Relaxed structures: Zr2Mo3Si4

Films of Zr2Mo3Si4 with (010) faces were cut to different thicknesses. Each has the bulk's composition, and bare surfaces. Indices refer to the conventional cell of the ordered crystal (P21/c). The in-plane lattice was held at the bulk's, and all atoms relaxed.

Zr2Mo3Si4 (P21/c), relaxed in PBEsol:
{"group": "P2_1/c", "cell": {"a": 6.662, "b": 6.703, "c": 6.565, "beta": 109.3}, "sites": [["Mo", "2a", 0, 0, 0], ["Mo", "4e", 0.2555, 0.6639, 0.2505], ["Si", "4e", 0.0008, 0.6313, 0.8693], ["Si", "4e", 0.4161, 0.5424, 0.6392], ["Zr", "4e", 0.3075, 0.1695, 0.4364]]}

The (010) surface of Zr2Mo3Si4 (P21/c), 6.7 Å film, relaxed in r2SCAN:
18
Lattice="6.5944 0.0029 0 -2.2086 6.3261 0 0 0 18.6247" pbc="T T F"
Zr 2.241 1.823 6.645
Mo -0.13 4.976 6.727
Si 2.072 6.255 6.785
Si 4.281 3.709 7.158
Si -0.081 2.633 7.649
Mo -2.15 6.298 7.649
Si 2.547 0.016 8.609
Zr 2.156 4.272 8.847
Mo 4.398 1.659 8.856
Mo 1.101 1.658 9.769
Zr -1.142 4.271 9.778
Si 5.844 0.018 10.016
Si 3.216 2.634 10.976
Mo 1.148 6.3 10.976
Si 0.984 3.708 11.467
Si -1.225 6.253 11.839
Mo 3.167 4.977 11.897
Zr 5.538 1.825 11.98

The (010) surface of Zr2Mo3Si4 (P21/c), 6.7 Å film, relaxed in PBEsol:
18
Lattice="6.5653 0.0001 0 -2.2015 6.2877 0 0 0 18.6247" pbc="T T F"
Zr 2.231 1.807 6.671
Mo -0.124 4.941 6.735
Si 2.072 6.214 6.794
Si 4.25 3.696 7.167
Si -0.084 2.617 7.659
Mo -2.133 6.265 7.659
Si 2.531 0.008 8.623
Zr 2.138 4.236 8.849
Mo 4.373 1.655 8.852
Mo 1.09 1.655 9.773
Zr -1.144 4.236 9.776
Si 5.813 0.009 10.002
Si 3.198 2.617 10.966
Mo 1.15 6.265 10.966
Si 0.967 3.696 11.457
Si -1.211 6.214 11.831
Mo 3.159 4.942 11.89
Zr 5.514 1.807 11.954

The (010) surface of Zr2Mo3Si4 (P21/c), 10.1 Å film, relaxed in r2SCAN:
27
Lattice="6.5944 0.0029 0 -2.2086 6.3261 0 0 0 21.9763" pbc="T T F"
Zr 2.219 1.799 6.625
Mo -0.16 4.978 6.727
Si 2.047 6.259 6.734
Si 4.282 3.694 7.103
Si -0.082 2.626 7.635
Mo -2.187 6.287 7.7
Si 2.511 0.024 8.608
Zr 2.181 4.315 8.748
Mo 4.423 1.62 8.782
Mo 1.043 1.658 9.803
Zr -1.156 4.305 9.768
Si 3.516 6.304 10.15
Si 3.288 2.615 10.729
Mo 3.297 0.001 10.988
Si 1.098 3.714 11.247
Si 0.87 0.025 11.827
Zr 5.542 2.024 12.209
Mo 3.342 4.671 12.174
Zr 2.205 2.014 13.229
Mo -0.037 4.709 13.194
Si 1.875 6.305 13.369
Mo 6.572 0.042 14.277
Si 4.468 3.703 14.341
Si 0.104 2.635 14.873
Si 2.339 0.07 15.242
Mo 4.545 1.351 15.25
Zr 2.167 4.53 15.351

The (010) surface of Zr2Mo3Si4 (P21/c), 10.1 Å film, relaxed in PBEsol:
27
Lattice="6.5653 0.0001 0 -2.2015 6.2877 0 0 0 21.9763" pbc="T T F"
Zr 2.212 1.778 6.658
Mo -0.15 4.939 6.74
Si 2.053 6.215 6.748
Si 4.258 3.675 7.123
Si -0.077 2.609 7.658
Mo -2.169 6.25 7.718
Si 2.501 0.012 8.624
Mo 4.406 1.607 8.786
Zr 2.169 4.277 8.76
Mo 1.04 1.643 9.812
Zr -1.155 4.273 9.78
Si 3.496 6.256 10.148
Si 3.281 2.596 10.731
Mo 3.283 0 10.988
Si 1.083 3.692 11.246
Si 0.868 0.032 11.828
Zr 5.519 2.015 12.196
Mo 3.324 4.645 12.165
Zr 2.195 2.011 13.216
Mo -0.042 4.681 13.19
Si 1.862 6.276 13.353
Mo 6.533 0.038 14.258
Si 4.441 3.679 14.318
Si 0.106 2.612 14.853
Si 2.311 0.073 15.228
Mo 4.514 1.349 15.236
Zr 2.152 4.51 15.319

The (010) surface of Zr2Mo3Si4 (P21/c), 13.4 Å film, relaxed in r2SCAN:
36
Lattice="6.5944 0.0029 0 -2.2086 6.3261 0 0 0 25.3279" pbc="T T F"
Zr 2.234 1.811 6.625
Mo -0.147 4.983 6.726
Si 2.065 6.266 6.724
Si 4.29 3.697 7.089
Si -0.074 2.629 7.626
Mo -2.164 6.293 7.683
Si 2.53 0.031 8.61
Zr 2.181 4.326 8.735
Mo 4.429 1.623 8.765
Mo 1.059 1.651 9.796
Zr -1.141 4.307 9.76
Si 3.531 6.314 10.114
Si 3.282 2.637 10.694
Mo 3.316 0.047 11.028
Si 1.093 3.709 11.243
Si -1.33 6.323 11.826
Zr 5.503 1.941 12.135
Mo 3.31 4.699 12.099
Zr 2.205 1.939 13.193
Mo 0.012 4.698 13.229
Si 1.968 6.324 13.502
Si 4.39 3.71 14.085
Mo 0.019 0.046 14.299
Si -0.015 2.636 14.634
Si 0.234 6.313 15.214
Mo 4.356 1.652 15.532
Zr 2.157 4.308 15.568
Mo 1.132 1.622 16.562
Zr -1.116 4.324 16.593
Si 5.827 0.033 16.718
Mo 1.133 6.294 17.645
Si 3.223 2.63 17.702
Si 0.992 3.695 18.239
Mo 3.15 4.985 18.601
Si -1.232 6.265 18.604
Zr 5.531 1.812 18.703

The (010) surface of Zr2Mo3Si4 (P21/c), 13.4 Å film, relaxed in PBEsol:
36
Lattice="6.5653 0.0001 0 -2.2015 6.2877 0 0 0 25.3279" pbc="T T F"
Zr 2.225 1.79 6.668
Mo -0.139 4.948 6.748
Si 2.069 6.223 6.747
Si 4.263 3.682 7.117
Si -0.071 2.614 7.657
Mo -2.15 6.257 7.712
Si 2.519 0.02 8.638
Mo 4.408 1.614 8.779
Zr 2.168 4.289 8.756
Mo 1.051 1.639 9.812
Zr -1.144 4.277 9.78
Si 3.506 6.269 10.121
Si 3.271 2.619 10.707
Mo 3.3 0.043 11.037
Si 1.076 3.687 11.248
Si 0.875 0.006 11.832
Zr 5.48 1.938 12.132
Mo 3.287 4.676 12.102
Zr 2.198 1.938 13.196
Mo 0.004 4.676 13.225
Si 4.158 0.007 13.496
Si 4.358 3.687 14.08
Mo 0.017 0.043 14.291
Si -0.012 2.619 14.621
Si 0.223 6.268 15.206
Mo 4.334 1.639 15.516
Zr 2.139 4.277 15.548
Mo 1.125 1.613 16.549
Zr -1.115 4.289 16.572
Si 5.802 0.02 16.69
Mo 1.133 6.257 17.616
Si 3.211 2.614 17.671
Si 0.981 3.682 18.211
Mo 3.143 4.948 18.58
Si -1.214 6.223 18.581
Zr 5.508 1.79 18.66
